WRh3Al4 (Pmmm)

This crystal was built from RuRh3Al4 (Pmmm) by replacing Ru by W.

How was it computed?
r2SCAN: meta-GGA DFT, gave the structure
HSE06: hybrid DFT, relaxed for itself
PBEsol: plane-wave DFT, relaxed for itself
SevenNet-l3i5: machine-learned potential, relaxed for itself

Computing times, on virtual CPUs of a shared AMD EPYC server
Method | k-points | One run
r2SCAN | 14×10×5 | 87 s on 1 CPU
PBEsol | 14×10×5 | 56 s on 1 CPU
HSE06 | 11×8×4 | 2.1 min on 4 CPUs
SevenNet-l3i5 | n/a | under 1 s on 1 CPU
One run is the wall time to compute the 8-atom cell from scratch, at fixed geometry with those k-points, plus any analysis of its bands, orbitals and charges, which differs between methods.

A machine-learned potential finds that this structure, once disturbed, distorts and gains at least 8 meV per atom. HSE06 tends to make a metal's bands too wide and its moments too large, so a GGA is often nearer to measurement. The density of states is a broadened average over interpolated bands, and can be 20% or more from the value at the Fermi level itself.

What does the calculation predict?
Property | r2SCAN | HSE06 | PBEsol | SevenNet-l3i5
Formation energy (eV/atom) | −0.795 | −0.925 | −0.736 | −0.764
Volume per atom (Å³) | 13.70 | 13.60 | 13.61 | 14.05
Bulk modulus (GPa) | n/a | 211 | 207 | 204
Density of states at E_F (states/eV per atom) | 0.32 | 0.27 | 0.35 | n/a
Shear modulus (GPa) | n/a | 118 | 106 | 62
Debye temperature from elasticity (K) | n/a | 498 | 473 | 366
Highest phonon at Γ (cm⁻¹) | n/a | 423 | 413 | 366

It has no band gap in r2SCAN, and the states at the Fermi level are mainly W d and Rh d. It has none in HSE06 either.

What is known of its stability?
At 0 K, PBEsol finds no imaginary vibration at the zone centre.

Where are the atoms?
The crystal is orthorhombic (Pmmm). Its primitive cell in POSCAR format:
WRh3Al4
1.0
2.9266 0 0
0 4.3372 0
0 0 8.6335
Al W Rh
4 1 3
Direct
0.5 0.5 0
0.5 0.5 0.5
0.5 0 0.2589
0.5 0 0.7411
0 0 0
0 0 0.5
0 0.5 0.2567
0 0.5 0.7433